SrSnHf2O6 (P4/mmm)

SrSnHf2O6 was derived from SrPbHf2O6 (P4/mmm; itself made from SrTiO3 by substitution) by replacing Pb by Sn.

How was it computed?
Structure relaxed by PBEsol in the program VASP. Also run on that structure: the hybrid HSE06@PBE (GPAW). Relaxed separately: the machine-learned potential SevenNet-l3i5.

Computing times, on virtual CPUs of a shared server
Method | k-points | One run
PBEsol (VASP) | 6×6×3 | not given
LAK (VASP) | 6×6×3 | not given
HSE06@PBE (GPAW) | 4×4×2 | 3 min on 4 CPUs
SevenNet-l3i5 | n/a | under 1 s on 1 CPU
One run is the wall time to compute the 10-atom cell from scratch, at fixed geometry with those k-points, plus any analysis of its bands, orbitals and charges, which differs between methods.

A machine-learned potential finds that this structure, once disturbed, distorts and gains at least 67 meV per atom.

Where are the atoms?
The crystal is tetragonal (P4/mmm). Its primitive cell in extended XYZ format, in Å:
10
Lattice="4.0942 0 0 0 4.0942 0 0 0 8.1933" pbc="T T T"
O 0 2.047 2.008
O 2.047 0 2.008
O 2.047 2.047 0
O 0 2.047 6.185
O 2.047 0 6.185
O 2.047 2.047 4.097
Sr 0 0 0
Hf 2.047 2.047 2.047
Hf 2.047 2.047 6.146
Sn 0 0 4.097

Hf has 6 O at 2.05 Å.

What does the calculation predict?
Property | Method and value
Band gap (eV) | PBEsol gives 3.00, HSE06@PBE gives 4.16
Formation energy (eV/atom) | PBEsol gives −3.000, SevenNet-l3i5 gives −2.893
Volume per atom (Å³) | PBEsol gives 13.73, SevenNet-l3i5 gives 14.21
Bulk modulus (GPa) | PBEsol gives 179, SevenNet-l3i5 gives 164
Shear modulus (GPa) | PBEsol gives 94, SevenNet-l3i5 gives 80
Debye temperature from elasticity (K) | PBEsol gives 476, SevenNet-l3i5 gives 442

In PBEsol the gap is nearly direct; the valence edge is mainly O p.

What is known of its stability?
At 0 K, SevenNet-l3i5 finds it unstable, with imaginary vibration at the zone centre (down to 135i cm⁻¹).